Relaxed structures: VCrP8

In VCrP8, every V atom was replaced by Mn, Nb or Ta. Each began in the structure of VCrP8, and the atoms and the lattice relaxed within its symmetry.

NbCrP8 (C2), held on the lattice of VCrP8, relaxed in PBEsol (GPAW):
{"group": "C2", "cell": {"a": 5.188, "b": 10.781, "c": 5.704, "beta": 110.25}, "sites": [["Cr", "2a", 0, 0.9395, 0], ["Nb", "2b", 0, 0.0546, 0.5], ["P", "4c", 0.2189, 0.402, 0.5873], ["P", "4c", 0.2213, 0.7214, 0.5617], ["P", "4c", 0.2239, 0.5931, 0.0626], ["P", "4c", 0.2286, 0.2865, 0.0593]]}
